Relaxed structures: Mn2PCl

In Mn2PCl, every Mn atom was replaced by Cr, Fe, Ni or Cd. Each began in the structure of Mn2PCl, and the atoms and the lattice relaxed within its symmetry.

Mn2PCl (P4mm), spin-polarized, relaxed in LDA (SIESTA):
{"group": "P4mm", "cell": {"a": 3.634, "c": 4.999}, "sites": [["Cl", "1b", 0.5, 0.5, 0.2757], ["Mn", "2c", 0, 0.5, 0.9976], ["P", "1a", 0, 0, 0.729]]}

Fe2PCl (P4mm), relaxed in rev-vdW-DF2 (VASP) (doubtful):
{"group": "P4mm", "cell": {"a": 3.61, "c": 4.948}, "sites": [["Cl", "1b", 0.5, 0.5, 0.2494], ["Fe", "2c", 0, 0.5, 0.0001], ["P", "1a", 0, 0, 0.7505]]}

Fe2PCl (P4mm), relaxed in LDA (SIESTA) (doubtful):
{"group": "P4mm", "cell": {"a": 3.553, "c": 4.759}, "sites": [["Cl", "1b", 0.5, 0.5, 0.2532], ["Fe", "2c", 0, 0.5, 0.0019], ["P", "1a", 0, 0, 0.7431]]}

Ni2PCl (P4mm), unstable to distortion according to a learned potential, relaxed in LDA (SIESTA):
{"group": "P4mm", "cell": {"a": 3.41, "c": 5.155}, "sites": [["Cl", "1b", 0.5, 0.5, 0.3045], ["Ni", "2c", 0, 0.5, 0.9863], ["P", "1a", 0, 0, 0.7229]]}

Cd2PCl (P4mm), relaxed in LDA (SIESTA):
{"group": "P4mm", "cell": {"a": 4.525, "c": 4.322}, "sites": [["Cd", "2c", 0, 0.5, 0.9697], ["Cl", "1b", 0.5, 0.5, 0.3538], ["P", "1a", 0, 0, 0.7068]]}

Fe2PCl (P4mm), held on the lattice of Mn2PCl, spin-polarized, relaxed in rev-vdW-DF2 (VASP):
{"group": "P4mm", "cell": {"a": 3.86, "c": 5.136}, "sites": [["Cl", "1b", 0.5, 0.5, 0.2384], ["Fe", "2c", 0, 0.5, 0.9956], ["P", "1a", 0, 0, 0.7704]]}

Fe2PCl (P4mm), held on the lattice of Mn2PCl, spin-polarized, relaxed in LDA (SIESTA):
{"group": "P4mm", "cell": {"a": 3.632, "c": 5.004}, "sites": [["Cl", "1b", 0.5, 0.5, 0.2358], ["Fe", "2c", 0, 0.5, 0.0006], ["P", "1a", 0, 0, 0.763]]}
